Crystal record: Pb3Hf2TiO9 (Pm)

This crystal was derived from Pb3Zr2TiO9 (Pm; itself made from PbZrO3 by substitution) by replacing Zr by Hf.

r2SCAN: meta-GGA DFT (VASP), gave the structure
HSE06: hybrid DFT (VASP), at the r2SCAN geometry
PBEsol: plane-wave DFT (VASP), relaxed for itself

Computing times, on virtual CPUs of a shared server
Method | k-points | One run
r2SCAN (VASP) | 6×6×2 | not given
r2SCAN (GPAW) | 6×6×2 | 7 min on 8 CPUs
PBEsol (VASP) | 6×6×2 | not given
TPSS (VASP) | 6×6×2 | not given
HSE06 (VASP) | 3×3×1 | not given
One run is the wall time to compute the 15-atom cell from scratch, at fixed geometry with those k-points, plus any analysis of its bands, orbitals and charges, which differs between methods.

The HSE06 k-mesh misses a band edge, which was reached by a step of 0.84 eV along the r2SCAN bands. Spin-orbit coupling is left out of the properties listed below, though the crystal holds Pb. In r2SCAN, the conduction edge lies off the points of symmetry and was only roughly located, which at times puts the electron mass 10% or more off.

The crystal is monoclinic (Pm). Its primitive cell in extended XYZ format, in Å:
15
Lattice="-0.0718 4.1655 0 0 0 4.0613 12.153 0.0288 0" pbc="T T T"
O 11.894 2.365 2.031
O 9.98 0.261 2.031
O 9.95 2.346 0
O 8.054 2.383 2.031
O 5.909 0.141 2.031
O 5.893 2.351 0
O 3.904 2.324 2.031
O 1.797 0.119 2.031
O 1.737 2.32 0
Ti 10.036 2.049 2.031
Hf 6.022 2.135 2.031
Hf 1.889 2.115 2.031
Pb 8.22 3.958 0
Pb 4.083 3.984 0
Pb 12.069 3.969 0

At 0 K, the machine-learned potential MACE-MPA-0+D3(BJ) finds it unstable, with imaginary vibration at the zone centre (down to 72i cm⁻¹).

Band gap (eV): r2SCAN gives 2.93, HSE06 gives 3.89, PBEsol gives 2.53
Formation energy (eV/atom): r2SCAN gives −2.758, PBEsol gives −2.571
Volume per atom (Å³): r2SCAN gives 13.71, PBEsol gives 13.55
Harmonic-mean electron mass (m_e): r2SCAN gives 1.331

In r2SCAN the gap is indirect; the valence edge is mainly O p and Pb s; the conduction edge is mainly Ti d.